Relaxed structures: FePt

The crystal structure of FePt was changed from P4/mmm to CsCl type or CuPt type. The composition was held, and the atoms and the lattice relaxed within each structure's symmetry.

FePt (P4/mmm), spin-polarized, relaxed in SCAN+rVV10 (VASP):
{"group": "P4/mmm", "cell": {"a": 2.69, "c": 3.699}, "sites": [["Fe", "1a", 0, 0, 0], ["Pt", "1d", 0.5, 0.5, 0.5]]}

FePt (P4/mmm), spin-polarized, relaxed in SCAN (VASP):
{"group": "P4/mmm", "cell": {"a": 2.694, "c": 3.708}, "sites": [["Fe", "1a", 0, 0, 0], ["Pt", "1d", 0.5, 0.5, 0.5]]}

FePt (Pm-3m), spin-polarized, not the ground state, unstable to distortion according to a learned potential, relaxed in r2SCAN (VASP):
{"group": "Pm-3m", "cell": {"a": 3.05}, "sites": [["Fe", "1a", 0, 0, 0], ["Pt", "1b", 0.5, 0.5, 0.5]]}

FePt (Pm-3m), spin-polarized, not the ground state, unstable to distortion according to a learned potential, relaxed in SCAN+rVV10 (VASP):
{"group": "Pm-3m", "cell": {"a": 3.011}, "sites": [["Fe", "1a", 0, 0, 0], ["Pt", "1b", 0.5, 0.5, 0.5]]}

FePt (Pm-3m), spin-polarized, not the ground state, unstable to distortion according to a learned potential, relaxed in SCAN (VASP):
{"group": "Pm-3m", "cell": {"a": 3.017}, "sites": [["Fe", "1a", 0, 0, 0], ["Pt", "1b", 0.5, 0.5, 0.5]]}

FePt (R-3m), spin-polarized, relaxed in SCAN+rVV10 (VASP):
{"group": "R-3m", "cell": {"a": 2.683, "c": 12.933}, "sites": [["Fe", "3a", 0, 0, 0], ["Pt", "3b", 0, 0, 0.5]]}

FePt (R-3m), spin-polarized, relaxed in SCAN (VASP):
{"group": "R-3m", "cell": {"a": 2.688, "c": 12.954}, "sites": [["Fe", "3a", 0, 0, 0], ["Pt", "3b", 0, 0, 0.5]]}
